Tetragonal DyCoSi from first principles

This crystal was modelled from YFeSi (P4/nmm) by replacing Fe by Co, then replacing Y by Lu, then replacing Lu by Dy.

We optimised the atoms and lattice with plane-wave PBEsol in our DFT code, keeping the symmetry. For comparison we relaxed it with the hybrid HSE06 (our DFT code) and the machine-learned potential PET-OMat-S.

Computing times, on virtual CPUs of a shared AMD EPYC server
Method | k-points | One run
PBEsol (our DFT code) | 10×10×6 | 84 s on 2 CPUs
r2SCAN (our DFT code) | 10×10×6 | 2 min on 2 CPUs
MS0 (VASP) | 10×10×6 | not given
HSE06 (our DFT code) | 8×8×5 | 3.2 min on 16 CPUs
PET-OMat-S | n/a | under 1 s on 1 CPU
PBEsol+DMFT (w2dynamics) | 12×12×8 | not given
One run is the wall time to compute the 6-atom cell from scratch, at fixed geometry with those k-points, plus any analysis of its bands, orbitals and charges, which differs between methods. DMFT's k-points and times are for primitive cells, which can have fewer atoms, and one run covers its bands and all the iterations of its loop.

PBEsol: Without U the 4f levels lie too near the Fermi level. HSE06: An open 4f shell can settle in one of several states, which need not be the lowest. HSE06 tends to make a metal's bands too wide and its moments too large, so a GGA is often nearer to measurement. Bulk DyCoSi was computed with parallel spins. At its relaxed geometry under PBEsol, one antiparallel start ends within 15 meV per magnetic atom, so the true order is left open.

The crystal is tetragonal (P4/nmm). Its primitive cell in fractional coordinates:
a, b, c = 3.877, 3.877, 6.651 Å; α, β, γ = 90°, 90°, 90°
Si 0.5 0 0.8138
Si 0 0.5 0.1862
Co 0 0 0
Co 0.5 0.5 0
Dy 0.5 0 0.3254
Dy 0 0.5 0.6746

Formation energy (eV/atom): PBEsol gives −0.798, PET-OMat-S gives −0.745
Spin moment per atom (μB): PBEsol gives 1.59, HSE06 gives 1.76
Volume per atom (Å³): PBEsol gives 16.66, HSE06 gives 17.20, PET-OMat-S gives 17.31
Bulk modulus (GPa): PET-OMat-S gives 90

It has no band gap in PBEsol, and the states at the Fermi level are mainly Dy f. It has none in HSE06 either. The hybrid HISS in our DFT code has no result, as its electronic state failed the program's own checks. Dynamical mean-field theory (PBEsol+DMFT in w2dynamics; U = 7.3 eV and J = 0.88 eV on Co d; no 4f states) describes the paramagnet at 600 K. Such results depend on U and J. The paramagnet is a Fermi liquid. It has a mass enhancement of 1.2 and no large unscreened d moment.

A sample of this composition has been made, with a cell that fits Pnma (Ijjaali et al., 1999).

At 0 K, PET-OMat-S finds no imaginary vibration in a supercell of 48 atoms.